Monoclinic Cs2SrCd2S4 from first principles

Cs2SrCd2S4 was modelled from Cs2SrZn2S4 (C2/m) by replacing Zn by Cd.

How was it computed?
Our DFT code relaxed the cell in r2SCAN, with our DFT code's soft PAW datasets, plane waves to 500 eV, Gaussian smearing of 0.02 eV. That geometry also served for the hybrid HSE06 (our DFT code). A copy was also relaxed with PBEsol (our DFT code) and the machine-learned potential SevenNet-l3i5.

Computing times, on virtual CPUs of a shared AMD EPYC server
Method | k-points | One run
r2SCAN (our DFT code) | 6×3×6 | 78 s on 1 CPU
PBEsol (our DFT code) | 6×3×6 | 38 s on 1 CPU
revTPSS (VASP) | 6×3×6 | not given
HLE17 (VASP) | 6×3×6 | not given
PBEsol0 (VASP) | 4×2×4 | not given
HSE06 (our DFT code) | 4×2×4 | 56 s on 2 CPUs
SevenNet-l3i5 | n/a | 1.3 s on 1 CPU
One run is the wall time to compute the 9-atom cell from scratch, at fixed geometry with those k-points, plus any analysis of its bands, orbitals and charges, which differs between methods.

The formation energy's elemental references include the S8 molecule.

Where are the atoms?
data_Cs2SrCd2S4
_symmetry_space_group_name_H-M 'C2/m'
_symmetry_Int_Tables_number 12
_cell_length_a 16.413
_cell_length_b 4.318
_cell_length_c 8.243
_cell_angle_alpha 90
_cell_angle_beta 108.89
_cell_angle_gamma 90
loop_
_atom_site_label
_atom_site_fract_x
_atom_site_fract_y
_atom_site_fract_z
S1 0.2043 0 0.1626
S2 0.4778 0 0.2322
Cd1 0.33 0 0.0257
Sr1 0 0 0
Cs1 0.1264 0 0.5423

What is known of its stability?
At 0 K, r2SCAN finds no imaginary vibration at the zone centre.

What does the calculation predict?
Property | r2SCAN | HSE06 | PBEsol | SevenNet-l3i5
Band gap (eV) | 2.39 | 2.93 | 1.90 | n/a
Formation energy (eV/atom) | −1.428 | n/a | −1.226 | −1.193
Volume per atom (Å³) | 30.71 | n/a | 29.32 | 31.63
Mean static permittivity | 9.6 | n/a | 10.5 | n/a
Bulk modulus (GPa) | n/a | n/a | 27 | 24
Harmonic-mean electron mass (m_e) | 0.310 | n/a | 0.275 | n/a

In r2SCAN the gap is direct; the valence edge is mainly S p. HLE17 in the program VASP disagrees on the harmonic-mean electron mass, giving 0.412 m_e.